Relaxed structures: Li2ZrTeO6

In Li2ZrTeO6, every Te atom was replaced by S, Se or W. Each began in the structure of Li2ZrTeO6, and the atoms and the lattice relaxed within its symmetry.

Li2ZrSO6 (R3), relaxed in PBEsol (Quantum ESPRESSO):
{"group": "R3", "cell": {"a": 4.945, "c": 12.943}, "sites": [["Li", "3a", 0, 0, 0.2168], ["Li", "3a", 0, 0, 0.7287], ["O", "9b", 0.032, 0.7454, 0.5828], ["O", "9b", 0.0788, 0.3695, 0.1004], ["S", "3a", 0, 0, 0.5038], ["Zr", "3a", 0, 0, 0.9994]]}

Li2ZrSeO6 (R3), relaxed in PBEsol (Quantum ESPRESSO):
{"group": "R3", "cell": {"a": 5.051, "c": 13.404}, "sites": [["Li", "3a", 0, 0, 0.213], ["Li", "3a", 0, 0, 0.724], ["O", "9b", 0.0229, 0.7272, 0.5873], ["O", "9b", 0.0579, 0.3523, 0.0987], ["Se", "3a", 0, 0, 0.504], ["Zr", "3a", 0, 0, 0.9989]]}

Li2ZrWO6 (R3), relaxed in r2SCAN (VASP):
{"group": "R3", "cell": {"a": 5.169, "c": 13.921}, "sites": [["Li", "3a", 0, 0, 0.2895], ["Li", "3a", 0, 0, 0.7834], ["O", "9b", 0.0062, 0.3755, 0.2344], ["O", "9b", 0.048, 0.6851, 0.0738], ["W", "3a", 0, 0, 0.4999], ["Zr", "3a", 0, 0, 0.0045]]}

Li2ZrSeO6 (R-3), held on the lattice of Li2ZrTeO6, relaxed in r2SCAN (VASP):
{"group": "R-3", "cell": {"a": 5.16, "c": 13.889}, "sites": [["Li", "6c", 0, 0, 0.2882], ["O", "18f", 0.021, 0.6178, 0.7405], ["Se", "3a", 0, 0, 0], ["Zr", "3b", 0, 0, 0.5]]}

Li2ZrSeO6 (R-3), held on the lattice of Li2ZrTeO6, relaxed in PBEsol (Quantum ESPRESSO):
{"group": "R-3", "cell": {"a": 5.178, "c": 13.899}, "sites": [["Li", "6c", 0, 0, 0.2125], ["O", "18f", 0.0194, 0.4055, 0.2408], ["Se", "3b", 0, 0, 0.5], ["Zr", "3a", 0, 0, 0]]}
